Relaxed structures: AsPN2F4

In AsPN2F4, one N atom in 6 (site 1 of 2) was replaced by C, O or Si. All runs used one cell of 24 atoms, in which the atoms and the lattice relaxed.

AsPN2F4 (Cm), relaxed in PBE+D3(BJ) (VASP):
{"group": "Cm", "cell": {"a": 5.417, "b": 8.713, "c": 5.01, "beta": 90.13}, "sites": [["As", "2a", 0.3645, 0.5, 0.9994], ["F", "4b", 0.1655, 0.3514, 0.0811], ["F", "4b", 0.3183, 0.1357, 0.5859], ["N", "2a", 0.1307, 0, 0.1868], ["N", "2a", 0.3917, 0.5, 0.6559], ["P", "2a", 0.1455, 0, 0.5019]]}

C substituting for N (site 1 of 2) in AsPN2F4 (Cm), 1 in 6, spin-polarized, relaxed in PBE+D3(BJ) (VASP):
24
Lattice="-4.3366 5.0414 2.7217 4.3366 5.0414 2.7217 0 5.106 -5.4616" pbc="T T T"
As 0 5.055 -4.718
F -1.182 8.018 -1.747
F 1.182 8.018 -1.747
F -3.023 10.468 -0.906
F 3.023 10.468 -0.906
C 0 0.896 -0.838
P 0 2.617 -0.794
P 0 7.614 -0.804
P 0 12.641 -0.785
N 0 6.034 -0.706
N 0 11.06 -0.728
N 0 3.371 0.596
N 0 8.398 0.563
N 0 13.405 0.597
As 0 5.107 0.74
As 0 10.12 0.711
F -3.141 8.091 1.009
F 3.141 8.091 1.009
F -1.299 5.513 1.822
F 1.299 5.513 1.822
F -1.302 10.523 1.782
F 1.302 10.523 1.782
F -1.184 7.957 3.741
F 1.184 7.957 3.741

O substituting for N (site 1 of 2) in AsPN2F4 (Cm), 1 in 6, spin-polarized, relaxed in PBE+D3(BJ) (VASP):
24
Lattice="-4.413 4.8952 2.907 4.2679 4.9542 2.5726 0.2547 5.0868 -5.6758" pbc="T T T"
As -0.193 5.145 -4.716
F 1.274 5.511 -3.818
F 1.114 7.936 -1.918
F -1.236 7.849 -1.711
P 0.189 2.497 -0.961
P 0.04 7.495 -0.873
N 0.055 10.934 -0.86
P 0.05 12.518 -0.943
N 0.14 5.922 -0.767
F 3.014 10.09 -0.701
N 0.079 3.234 0.43
N -0.185 13.274 0.412
N 0.112 8.293 0.485
As 0.093 4.948 0.641
As 0.041 10.016 0.597
F 3.234 7.741 0.69
F -3.071 7.911 1.035
F -1.289 10.397 1.644
F 1.411 5.307 1.731
F 1.281 10.467 1.726
F -1.172 5.329 1.756
O -4.069 5.89 2.083
F -1.231 7.825 3.618
F 1.1 7.863 3.978

Si substituting for N (site 1 of 2) in AsPN2F4 (Cm), 1 in 6, spin-polarized, relaxed in PBE+D3(BJ) (VASP):
24
Lattice="-4.3572 5.0616 2.6561 4.3572 5.0616 2.6561 0 5.5303 -6.0974" pbc="T T T"
As 0 5.364 -5.217
F -1.181 8.182 -2.137
F 1.181 8.182 -2.137
F -3.063 10.734 -1.404
F 3.063 10.734 -1.404
P 0 12.914 -1.364
N 0 11.322 -1.31
P 0 7.835 -1.174
P 0 2.921 -1.049
N 0 6.269 -0.965
N 0 13.724 -0.023
N 0 8.713 0.14
As 0 10.439 0.159
N 0 3.632 0.37
As 0 5.371 0.499
F -3.164 8.493 0.688
F 3.164 8.493 0.688
F -1.286 10.909 1.245
F 1.286 10.909 1.245
F -1.302 5.804 1.578
F 1.302 5.804 1.578
F -1.187 7.767 3.77
F 1.187 7.767 3.77
Si 0 10.766 3.908
